Relaxed structures: Ti3HfCP3

A uniaxial stress strained Ti3HfCP3 along [0001]. Positive strain is tensile. The atoms and the rest of the lattice relaxed, so that the only stress is the imposed one.

Ti3HfCP3 (R3m), -1.5% uniaxial strain along [0001], relaxed in PBE (Quantum ESPRESSO):
{"group": "R3m", "cell": {"a": 3.44, "c": 34.302}, "sites": [["C", "3a", 0, 0, 0.5011], ["Hf", "3a", 0, 0, 0.3765], ["P", "3a", 0, 0, 0.245], ["P", "3a", 0, 0, 0.7576], ["P", "3a", 0, 0, 0.9963], ["Ti", "3a", 0, 0, 0.136], ["Ti", "3a", 0, 0, 0.6215], ["Ti", "3a", 0, 0, 0.8661]]}

Ti3HfCP3 (R3m), -3% uniaxial strain along [0001], relaxed in PBE (Quantum ESPRESSO):
{"group": "R3m", "cell": {"a": 3.457, "c": 33.78}, "sites": [["C", "3a", 0, 0, 0.5011], ["Hf", "3a", 0, 0, 0.3766], ["P", "3a", 0, 0, 0.2449], ["P", "3a", 0, 0, 0.7577], ["P", "3a", 0, 0, 0.9962], ["Ti", "3a", 0, 0, 0.136], ["Ti", "3a", 0, 0, 0.6212], ["Ti", "3a", 0, 0, 0.8663]]}

Ti3HfCP3 (R3m), -4.5% uniaxial strain along [0001], relaxed in PBE (Quantum ESPRESSO):
{"group": "R3m", "cell": {"a": 3.476, "c": 33.257}, "sites": [["C", "3a", 0, 0, 0.4989], ["Hf", "3a", 0, 0, 0.6232], ["P", "3a", 0, 0, 0.0039], ["P", "3a", 0, 0, 0.2422], ["P", "3a", 0, 0, 0.7551], ["Ti", "3a", 0, 0, 0.1335], ["Ti", "3a", 0, 0, 0.3791], ["Ti", "3a", 0, 0, 0.864]]}

Ti3HfCP3 (R3m), -4.5% uniaxial strain along [0001], other dimensions held, relaxed in PBE (Quantum ESPRESSO):
{"group": "R3m", "cell": {"a": 3.423, "c": 33.257}, "sites": [["C", "3a", 0, 0, 0.5011], ["Hf", "3a", 0, 0, 0.3767], ["P", "3a", 0, 0, 0.2448], ["P", "3a", 0, 0, 0.758], ["P", "3a", 0, 0, 0.996], ["Ti", "3a", 0, 0, 0.1359], ["Ti", "3a", 0, 0, 0.621], ["Ti", "3a", 0, 0, 0.8665]]}
